Crystal record: As2S2Se (R-3m)

As2S2Se was modelled from Sb2S2Se (R-3m) by replacing Sb by As.

How was it computed?
The geometry is from HSE06+D3 (VASP, 450 eV cutoff) under symmetry constraints. Values from r2SCAN+D3(BJ) (our DFT code) and r2SCAN+rVV10+SOC (our DFT code) follow a separate relaxation.

Computing times, on virtual CPUs of a shared AMD EPYC server
Method | k-points | One run
HSE06+D3 (VASP) | 4×4×4 | not given
r2SCAN+D3(BJ) (our DFT code) | 8×8×8 | 33 s on 1 CPU
r2SCAN+rVV10+SOC (our DFT code) | 8×8×8 | 67 s on 1 CPU
ωB97X (VASP) | 4×4×4 | not given
RPA@r2SCAN (VASP) | n/a | not given
One run is the wall time to compute the 5-atom cell from scratch, at fixed geometry with those k-points, plus any analysis of its bands, orbitals and charges, which differs between methods. Semilocal runs correct the energies, forces and stresses of HSE06+D3 (VASP) for a coarse k-mesh, and a single run's time leaves them out. The RPA's time for a cell covers about twenty starts of its program, on the primitive cell and several k-meshes, which count as one run.

A machine-learned potential finds that this structure, once disturbed, distorts and gains at least 19 meV per atom. The formation energy's elemental references include the S8 molecule. HSE06+D3 (VASP): In tests on layered crystals, this functional mostly had a layer's own lattice within 1%, but put the layers 2 to 3% too far apart. The HSE06+D3 k-mesh is coarse, which can put its gap about 0.1 eV off.

Where are the atoms?
The crystal is trigonal (R-3m). Its primitive cell in POSCAR format:
As2S2Se
1.0
-1.8174 -3.1478 0
3.6348 0 0
0 2.0986 9.2363
S Se As
2 1 2
Direct
0.4426 0.2213 0.664
0.5574 0.7787 0.336
0 0 0
0.7956 0.3978 0.1934
0.2044 0.6022 0.8066

What does the calculation predict?
Property | HSE06+D3 | r2SCAN+D3(BJ) | r2SCAN+rVV10+SOC
Band gap (eV) | 1.26 | 0.90 | 0.82
Formation energy (eV/atom) | n/a | −0.091 | −0.093
Volume per atom (Å³) | 21.14 | 21.14 | 21.27
Harmonic-mean electron mass (m_e) | n/a | 0.192 | 0.211
Harmonic-mean hole mass (m_e) | n/a | 0.45 | 0.44
Highest TO phonon at Γ (cm⁻¹) | 345 | 331 | n/a

In HSE06+D3 the conduction edge is mainly As p. ωB97X typically makes a semiconductor's gap 4.2 eV too wide. The hybrid ωB97X in the program VASP disagrees on the band gap, giving 5.87 eV. Local-orbital vdW-DF-cx in the program SIESTA disagrees on the band gap, giving 0.43 eV.

What is known of its stability?
At 0 K, HSE06+D3 finds it unstable, with imaginary vibration at the zone centre (down to 94i cm⁻¹), though LDA in our DFT code finds no imaginary vibration at the zone centre. The RPA's numerical error is about 5 meV per atom in a crystal with a clear gap and 15 in one without, or at times three times that, so it doesn't resolve smaller differences. In RPA@r2SCAN (VASP), at the HSE06+D3 geometry, this crystal's formation energy from the elements is −0.082 eV/atom.